Relaxed structures: PtNi7

The amount of Pd in PtNi7 was varied, by putting it in place of one Ni atom (site 4 of 4) in cells of 32, 16 and 8 atoms. In each cell the atoms and the lattice relaxed.

Pd substituting for Ni (site 4 of 4) in PtNi7 (C2/m), 3.57% Pd, spin-polarized, relaxed in PBEsol:
32
Lattice="-1.4474 5.0273 4.0956 -1.4474 -5.0273 4.0956 8.7045 0 0.0072" pbc="T T T"
Pt 4.346 0 0.016
Ni 7.926 -1.244 2.05
Pd 1.426 0 1.998
Ni 7.926 1.244 2.05
Ni 3.66 -1.309 2.066
Ni 5.81 0 2.086
Ni 3.66 1.309 2.066
Ni 0.744 -3.748 4.05
Ni 0.744 3.748 4.05
Ni 5.071 -3.767 4.102
Pt -1.445 -2.521 4.099
Ni 2.908 -2.51 4.104
Ni 0.733 -1.268 4.125
Ni 5.094 -1.258 4.105
Ni -1.44 0 4.091
Pt 2.936 0 4.142
Ni 0.733 1.268 4.125
Ni 5.094 1.258 4.105
Pt -1.445 2.521 4.099
Ni 2.908 2.51 4.104
Ni 5.071 3.767 4.102
Ni 4.34 -2.503 6.125
Ni 6.532 -1.221 6.141
Ni -0.008 0 6.113
Ni 6.532 1.221 6.141
Ni 4.34 2.503 6.125
Ni 0.028 -2.476 6.167
Ni 2.184 -1.286 6.162
Ni 4.375 0 6.183
Ni 2.184 1.286 6.162
Ni 0.028 2.476 6.167
Ni 5.77 0 8.152

Pd substituting for Ni (site 4 of 4) in PtNi7 (C2/m), 7.14% Pd, spin-polarized, relaxed in PBEsol:
16
Lattice="0 -5.0428 0 -2.9211 2.5214 -4.1223 5.8135 2.5214 -4.1019" pbc="T T T"
Pt 2.923 2.521 -8.176
Ni 2.117 -1.242 -6.16
Ni -0.002 0 -6.154
Ni 2.117 1.242 -6.16
Ni 4.375 2.521 -6.127
Ni -0.711 -1.24 -4.163
Ni -0.711 1.24 -4.163
Pt 1.443 -2.521 -4.099
Ni 3.625 -1.27 -4.076
Ni 1.458 0 -4.111
Ni 3.625 1.27 -4.076
Ni 5.778 2.521 -4.144
Pd -1.485 -2.521 -2.11
Ni 2.893 0 -2.077
Ni 0.755 -1.216 -2.05
Ni 0.755 1.216 -2.05

Pd substituting for Ni (site 4 of 4) in PtNi7 (C2/m), 14.3% Pd, spin-polarized, relaxed in PBEsol:
8
Lattice="-1.4512 0 4.1419 4.4022 -2.5421 0.0172 4.4022 2.5421 0.0172" pbc="T T T"
Pt 4.426 0 0.074
Pd 1.449 0 2.032
Ni 3.658 -1.299 2.103
Ni 5.897 0 2.125
Ni 3.658 1.299 2.103
Ni 7.332 0 4.133
Ni 5.173 -1.235 4.156
Ni 5.173 1.235 4.156
